Relaxed structures: LaNiZnSi

Films of LaNiZnSi with (100) faces were cut to different thicknesses. Each has the bulk's composition, and bare surfaces. Indices refer to the conventional cell of the ordered crystal (Cmmm). The in-plane lattice was held at the bulk's, and all atoms relaxed.

The (100) surface of LaNiZnSi (Cmmm), 4.2 Å film, relaxed in PBE:
16
Lattice="16.9398 0 0 0 4.3357 0 0 0 15.0801" pbc="T T F"
Zn 8.47 2.168 5.81
La 5.782 0 6.414
La 11.158 0 6.414
Si 3.463 2.168 6.626
Si 13.477 2.168 6.626
Zn 0 0 6.833
Ni 1.242 2.168 7.217
Ni 15.697 2.168 7.217
Ni 7.228 2.168 7.863
Ni 9.712 2.168 7.863
Zn 8.47 0 8.247
Si 5.007 2.168 8.454
Si 11.933 2.168 8.454
La 2.688 0 8.666
La 14.252 0 8.666
Zn 0 2.168 9.27

The (100) surface of LaNiZnSi (Cmmm), 6.2 Å film, relaxed in PBE:
24
Lattice="16.9398 0 0 0 4.3357 0 0 0 17.1602" pbc="T T F"
Zn 0 0 6.314
Si 3.605 2.168 6.5
Zn 8.47 2.168 6.543
Si 13.335 2.168 6.5
La 5.84 0 6.55
La 11.1 0 6.55
Ni 1.29 2.168 6.603
Ni 15.65 2.168 6.603
La 2.419 0 8.58
Zn 8.47 0 8.58
La 14.52 0 8.58
Zn 0 2.168 8.58
Si 4.81 2.168 8.58
Ni 7.12 2.168 8.58
Ni 9.82 2.168 8.58
Si 12.13 2.168 8.58
La 5.84 0 10.61
La 11.1 0 10.61
Ni 1.29 2.168 10.557
Zn 8.47 2.168 10.617
Ni 15.65 2.168 10.557
Si 3.605 2.168 10.66
Si 13.335 2.168 10.66
Zn 0 0 10.846

The (100) surface of LaNiZnSi (Cmmm), 8.3 Å film, relaxed in PBE:
32
Lattice="16.9398 0 0 0 4.3357 0 0 0 19.2403" pbc="T T F"
Zn 8.47 2.168 6.297
Zn 0 0 6.462
La 5.772 0 6.502
La 11.168 0 6.502
Si 3.549 2.168 6.556
Si 13.391 2.168 6.556
Ni 1.249 2.168 6.827
Ni 15.691 2.168 6.827
Zn 8.47 0 8.365
Ni 7.173 2.168 8.355
Ni 9.767 2.168 8.355
La 2.468 0 8.592
La 14.471 0 8.592
Si 4.868 2.168 8.557
Si 12.072 2.168 8.557
Zn 0 2.168 8.839
Zn 8.47 2.168 10.402
La 6.001 0 10.648
La 10.938 0 10.648
Si 3.602 2.168 10.684
Si 13.338 2.168 10.684
Zn 0 0 10.876
Ni 1.297 2.168 10.885
Ni 15.643 2.168 10.885
Ni 7.221 2.168 12.414
Ni 9.719 2.168 12.414
La 2.698 0 12.738
La 14.242 0 12.738
Si 4.921 2.168 12.684
Si 12.019 2.168 12.684
Zn 8.47 0 12.778
Zn 0 2.168 12.944

The (100) surface of LaNiZnSi (Cmmm), 10.4 Å film, relaxed in PBE:
40
Lattice="16.9398 0 0 0 4.3357 0 0 0 21.3205" pbc="T T F"
Zn 0 0 6.316
La 5.842 0 6.586
La 11.098 0 6.586
Ni 1.279 2.168 6.611
Si 3.602 2.168 6.556
Zn 8.47 2.168 6.55
Si 13.338 2.168 6.556
Ni 15.661 2.168 6.611
La 2.471 0 8.514
La 14.469 0 8.514
Zn 8.47 0 8.558
Zn 0 2.168 8.582
Si 4.857 2.168 8.605
Ni 7.151 2.168 8.583
Ni 9.789 2.168 8.583
Si 12.083 2.168 8.605
Zn 0 0 10.66
La 5.96 0 10.66
La 10.98 0 10.66
Ni 1.227 2.168 10.66
Si 3.516 2.168 10.66
Zn 8.47 2.168 10.66
Si 13.424 2.168 10.66
Ni 15.712 2.168 10.66
Zn 0 2.168 12.739
Si 4.857 2.168 12.716
Ni 7.151 2.168 12.737
Ni 9.789 2.168 12.737
Si 12.083 2.168 12.716
La 2.471 0 12.806
Zn 8.47 0 12.763
La 14.469 0 12.806
La 5.842 0 14.735
La 11.098 0 14.735
Ni 1.279 2.168 14.71
Ni 15.661 2.168 14.71
Si 3.602 2.168 14.765
Zn 8.47 2.168 14.77
Si 13.338 2.168 14.765
Zn 0 0 15.005
